Relaxed structures: Hf3Se4Te2

One point defect at a time was put into Hf3Se4Te2: Se vacancy (site 1 of 4); Se vacancy (site 3 of 4); Te vacancy (site 2 of 2). The perfect cell has 36 atoms. Its lattice was held, and the atoms relaxed.

Hf3Se4Te2 (P3m1), relaxed in r2SCAN+D3(BJ):
{"group": "P3m1", "cell": {"a": 3.822, "c": 19.25}, "sites": [["Hf", "1b", "1/3", "2/3", 0.338], ["Hf", "1b", "1/3", "2/3", 0.6547], ["Hf", "1b", "1/3", "2/3", 0.9948], ["Se", "1a", 0, 0, 0.2586], ["Se", "1a", 0, 0, 0.5778], ["Se", "1a", 0, 0, 0.9178], ["Se", "1c", "2/3", "1/3", 0.4173], ["Te", "1c", "2/3", "1/3", 0.0906], ["Te", "1c", "2/3", "1/3", 0.7506]]}

A neutral Se vacancy (site 1 of 4) in Hf3Se4Te2 (P3m1), 36-atom cell, relaxed in r2SCAN+D3(BJ):
{"group": "P3m1", "cell": {"a": 7.644, "c": 19.25}, "sites": [["Hf", "1a", 0, 0, 0.0036], ["Hf", "1a", 0, 0, 0.3456], ["Hf", "1a", 0, 0, 0.6635], ["Hf", "3d", 0.0001, 0.5, 0.3454], ["Hf", "3d", 0.5, 0, 0.6607], ["Hf", "3d", 0.5, 0, 0.0049], ["Se", "1b", "1/3", "2/3", 0.0821], ["Se", "1b", "1/3", "2/3", 0.4225], ["Se", "1c", "2/3", "1/3", 0.583], ["Se", "3d", 0.1664, 0.3328, 0.584], ["Se", "3d", 0.3322, 0.1661, 0.0815], ["Se", "3d", 0.3334, 0.1667, 0.4226], ["Se", "3d", 0.3357, 0.1679, 0.7418], ["Te", "1c", "2/3", "1/3", 0.2497], ["Te", "1c", "2/3", "1/3", 0.9092], ["Te", "3d", 0.1666, 0.3332, 0.2497], ["Te", "3d", 0.1676, 0.3351, 0.9085]]}

A neutral Se vacancy (site 1 of 4) in Hf3Se4Te2 (P3m1), 36-atom cell, relaxed in rVV10:
{"group": "P3m1", "cell": {"a": 7.719, "c": 19.258}, "sites": [["Hf", "1c", "2/3", "1/3", 0.0034], ["Hf", "1c", "2/3", "1/3", 0.3459], ["Hf", "1c", "2/3", "1/3", 0.6643], ["Hf", "3d", 0.1666, 0.3331, 0.3459], ["Hf", "3d", 0.1667, 0.3334, 0.005], ["Hf", "3d", 0.1701, 0.3402, 0.66], ["Se", "1a", 0, 0, 0.0837], ["Se", "1a", 0, 0, 0.4245], ["Se", "1b", "1/3", "2/3", 0.5799], ["Se", "3d", 0, 0.5, 0.4247], ["Se", "3d", 0.0027, 0.5013, 0.7436], ["Se", "3d", 0.331, 0.1655, 0.583], ["Se", "3d", 0.5006, 0.0012, 0.0831], ["Te", "1b", "1/3", "2/3", 0.2481], ["Te", "1b", "1/3", "2/3", 0.9073], ["Te", "3d", 0.3313, 0.1656, 0.9065], ["Te", "3d", 0.3335, 0.1668, 0.2482]]}

A neutral Se vacancy (site 3 of 4) in Hf3Se4Te2 (P3m1), 36-atom cell, relaxed in r2SCAN+D3(BJ):
{"group": "P3m1", "cell": {"a": 7.644, "c": 19.25}, "sites": [["Hf", "1b", "1/3", "2/3", 0.0047], ["Hf", "1b", "1/3", "2/3", 0.3467], ["Hf", "1b", "1/3", "2/3", 0.661], ["Hf", "3d", 0.3333, 0.1666, 0.3458], ["Hf", "3d", 0.3333, 0.1666, 0.0047], ["Hf", "3d", 0.3346, 0.1673, 0.6635], ["Se", "1c", "2/3", "1/3", 0.0817], ["Se", "1c", "2/3", "1/3", 0.4227], ["Se", "1c", "2/3", "1/3", 0.7419], ["Se", "3d", 0.166, 0.3321, 0.4232], ["Se", "3d", 0.1667, 0.3333, 0.0818], ["Se", "3d", 0.1667, 0.3335, 0.7402], ["Se", "3d", 0.5012, 0.0025, 0.5825], ["Te", "1a", 0, 0, 0.2498], ["Te", "1a", 0, 0, 0.9089], ["Te", "3d", 0.0002, 0.5001, 0.9088], ["Te", "3d", 0.0008, 0.5004, 0.2502]]}

A neutral Se vacancy (site 3 of 4) in Hf3Se4Te2 (P3m1), 36-atom cell, relaxed in rVV10:
{"group": "P3m1", "cell": {"a": 7.719, "c": 19.258}, "sites": [["Hf", "1b", "1/3", "2/3", 0.0047], ["Hf", "1b", "1/3", "2/3", 0.3472], ["Hf", "1b", "1/3", "2/3", 0.6601], ["Hf", "3d", 0.3332, 0.1666, 0.0046], ["Hf", "3d", 0.3332, 0.1666, 0.3461], ["Hf", "3d", 0.3409, 0.1704, 0.6638], ["Se", "1c", "2/3", "1/3", 0.0832], ["Se", "1c", "2/3", "1/3", 0.4245], ["Se", "1c", "2/3", "1/3", 0.7447], ["Se", "3d", 0.1653, 0.3306, 0.7411], ["Se", "3d", 0.166, 0.3319, 0.4251], ["Se", "3d", 0.1667, 0.3334, 0.0833], ["Se", "3d", 0.5013, 0.0025, 0.5806], ["Te", "1a", 0, 0, 0.2482], ["Te", "1a", 0, 0, 0.9068], ["Te", "3d", 0.0003, 0.5002, 0.9067], ["Te", "3d", 0.0008, 0.5004, 0.2486]]}

A neutral Te vacancy (site 2 of 2) in Hf3Se4Te2 (P3m1), 36-atom cell, relaxed in r2SCAN+D3(BJ):
{"group": "P3m1", "cell": {"a": 7.644, "c": 19.25}, "sites": [["Hf", "1b", "1/3", "2/3", 0.0064], ["Hf", "1b", "1/3", "2/3", 0.344], ["Hf", "1b", "1/3", "2/3", 0.6619], ["Hf", "3d", 0.3285, 0.1642, 0.3458], ["Hf", "3d", 0.3331, 0.1666, 0.0058], ["Hf", "3d", 0.3333, 0.1666, 0.662], ["Se", "1a", 0, 0, 0.5826], ["Se", "1c", "2/3", "1/3", 0.0827], ["Se", "1c", "2/3", "1/3", 0.4196], ["Se", "1c", "2/3", "1/3", 0.7414], ["Se", "3d", 0.1662, 0.3323, 0.0831], ["Se", "3d", 0.1667, 0.3334, 0.7413], ["Se", "3d", 0.1676, 0.3352, 0.4216], ["Se", "3d", 0.5001, 0.0001, 0.5825], ["Te", "1a", 0, 0, 0.9098], ["Te", "3d", 0.0005, 0.5003, 0.9102], ["Te", "3d", 0.501, 0.002, 0.2489]]}

A neutral Te vacancy (site 2 of 2) in Hf3Se4Te2 (P3m1), 36-atom cell, relaxed in rVV10:
{"group": "P3m1", "cell": {"a": 7.719, "c": 19.258}, "sites": [["Hf", "1b", "1/3", "2/3", 0.0066], ["Hf", "1b", "1/3", "2/3", 0.3438], ["Hf", "1b", "1/3", "2/3", 0.6617], ["Hf", "3d", 0.3331, 0.1665, 0.006], ["Hf", "3d", 0.3332, 0.1666, 0.6618], ["Hf", "3d", 0.3343, 0.1671, 0.346], ["Se", "1a", 0, 0, 0.5807], ["Se", "1c", "2/3", "1/3", 0.0846], ["Se", "1c", "2/3", "1/3", 0.4224], ["Se", "1c", "2/3", "1/3", 0.7429], ["Se", "3d", 0.1661, 0.3322, 0.085], ["Se", "3d", 0.1662, 0.3324, 0.4227], ["Se", "3d", 0.1668, 0.3335, 0.7429], ["Se", "3d", 0.5, 0.0001, 0.5805], ["Te", "1a", 0, 0, 0.908], ["Te", "3d", 0.0005, 0.5003, 0.9085], ["Te", "3d", 0.5009, 0.0018, 0.2471]]}
